Relaxed structures: TaWC2

In TaWC2, every W atom was replaced by Nb or Mo. Each began in the structure of TaWC2, and the atoms and the lattice relaxed within its symmetry.

TaNbC2 (C2/m), relaxed in r2SCAN (VASP):
{"group": "C2/m", "cell": {"a": 10.496, "b": 3.168, "c": 8.937, "beta": 115.22}, "sites": [["C", "4i", 0.0025, 0, 0.2527], ["C", "4i", 0.1663, 0.5, 0.5818], ["C", "4i", 0.167, 0.5, 0.0848], ["Nb", "2a", 0, 0, 0], ["Nb", "4i", 0.166, 0.5, 0.8358], ["Ta", "2c", 0, 0, 0.5], ["Ta", "4i", 0.1673, 0.5, 0.331]]}

TaNbC2 (C2/m), relaxed in PBEsol (Quantum ESPRESSO):
{"group": "C2/m", "cell": {"a": 10.422, "b": 3.146, "c": 8.874, "beta": 115.22}, "sites": [["C", "4i", 0.002, 0, 0.252], ["C", "4i", 0.1664, 0.5, 0.5821], ["C", "4i", 0.1669, 0.5, 0.0845], ["Nb", "2a", 0, 0, 0], ["Nb", "4i", 0.1661, 0.5, 0.835], ["Ta", "2c", 0, 0, 0.5], ["Ta", "4i", 0.1671, 0.5, 0.3316]]}

TaMoC2 (C2/m), unstable to distortion according to a learned potential, relaxed in r2SCAN (VASP):
{"group": "C2/m", "cell": {"a": 10.408, "b": 3.118, "c": 8.831, "beta": 114.7}, "sites": [["C", "4i", 0.0032, 0, 0.2501], ["C", "4i", 0.167, 0.5, 0.5838], ["C", "4i", 0.1692, 0.5, 0.0817], ["Mo", "2a", 0, 0, 0], ["Mo", "4i", 0.1504, 0.5, 0.8357], ["Ta", "2c", 0, 0, 0.5], ["Ta", "4i", 0.1684, 0.5, 0.3236]]}

TaMoC2 (C2/m), unstable to distortion according to a learned potential, relaxed in PBEsol (Quantum ESPRESSO):
{"group": "C2/m", "cell": {"a": 10.304, "b": 3.096, "c": 8.763, "beta": 114.77}, "sites": [["C", "4i", 0.0008, 0, 0.2484], ["C", "4i", 0.1676, 0.5, 0.5842], ["C", "4i", 0.1685, 0.5, 0.0816], ["Mo", "2a", 0, 0, 0], ["Mo", "4i", 0.1552, 0.5, 0.835], ["Ta", "2c", 0, 0, 0.5], ["Ta", "4i", 0.1671, 0.5, 0.3265]]}

TaNbC2 (C2/m), held on the lattice of TaWC2, relaxed in r2SCAN (VASP):
{"group": "C2/m", "cell": {"a": 10.372, "b": 3.119, "c": 8.84, "beta": 114.83}, "sites": [["C", "4i", 0.0023, 0, 0.2524], ["C", "4i", 0.1664, 0.5, 0.582], ["C", "4i", 0.167, 0.5, 0.0847], ["Nb", "2a", 0, 0, 0], ["Nb", "4i", 0.166, 0.5, 0.8354], ["Ta", "2c", 0, 0, 0.5], ["Ta", "4i", 0.1673, 0.5, 0.3314]]}

TaNbC2 (C2/m), held on the lattice of TaWC2, relaxed in PBEsol (Quantum ESPRESSO):
{"group": "C2/m", "cell": {"a": 10.285, "b": 3.101, "c": 8.79, "beta": 115.1}, "sites": [["C", "4i", 0.0016, 0, 0.2518], ["C", "4i", 0.1665, 0.5, 0.5823], ["C", "4i", 0.1669, 0.5, 0.0843], ["Nb", "2a", 0, 0, 0], ["Nb", "4i", 0.1662, 0.5, 0.8349], ["Ta", "2c", 0, 0, 0.5], ["Ta", "4i", 0.1671, 0.5, 0.3318]]}
